Relaxed structures: NbAs

In NbAs, one Nb atom in 18 was replaced by Zr or Mo. All runs used one cell of 36 atoms, in which the atoms and the lattice relaxed.

Zr substituting for Nb in NbAs (I41md), 1 in 18, relaxed in PBEsol (VASP):
{"group": "Imm2", "cell": {"a": 10.311, "b": 10.35, "c": 11.668}, "sites": [["As", "2a", 0, 0, 0.749], ["As", "2b", 0, 0.5, 0.9985], ["As", "4c", 0.1658, 0, 0.4978], ["As", "4c", 0.1671, 0.5, 0.2485], ["As", "4d", 0, 0.1688, 0.9975], ["As", "4d", 0, 0.3333, 0.7485], ["As", "8e", 0.1673, 0.3341, 0.4995], ["As", "8e", 0.169, 0.1704, 0.2499], ["Nb", "2b", 0, 0.5, 0.417], ["Nb", "4c", 0.167, 0, 0.9162], ["Nb", "4c", 0.1672, 0.5, 0.6678], ["Nb", "4d", 0, 0.1683, 0.418], ["Nb", "4d", 0, 0.3343, 0.1667], ["Nb", "8e", 0.1657, 0.1659, 0.6668], ["Nb", "8e", 0.1663, 0.3334, 0.917], ["Zr", "2a", 0, 0, 0.1683]]}

Mo substituting for Nb in NbAs (I41md), 1 in 18, relaxed in PBEsol (VASP):
{"group": "Imm2", "cell": {"a": 10.299, "b": 10.314, "c": 11.571}, "sites": [["As", "2a", 0, 0, 0.166], ["As", "2b", 0, 0.5, 0.4148], ["As", "4c", 0.1654, 0.5, 0.6662], ["As", "4c", 0.1666, 0, 0.9159], ["As", "4d", 0, 0.1665, 0.4155], ["As", "4d", 0, 0.3329, 0.1661], ["As", "8e", 0.1643, 0.3346, 0.9147], ["As", "8e", 0.1669, 0.1662, 0.6648], ["Mo", "2b", 0, 0.5, 0.8337], ["Nb", "2a", 0, 0, 0.5835], ["Nb", "4c", 0.1658, 0.5, 0.083], ["Nb", "4c", 0.1675, 0, 0.3345], ["Nb", "4d", 0, 0.1659, 0.8337], ["Nb", "4d", 0, 0.3339, 0.5843], ["Nb", "8e", 0.1666, 0.1669, 0.0843], ["Nb", "8e", 0.1674, 0.3327, 0.3339]]}
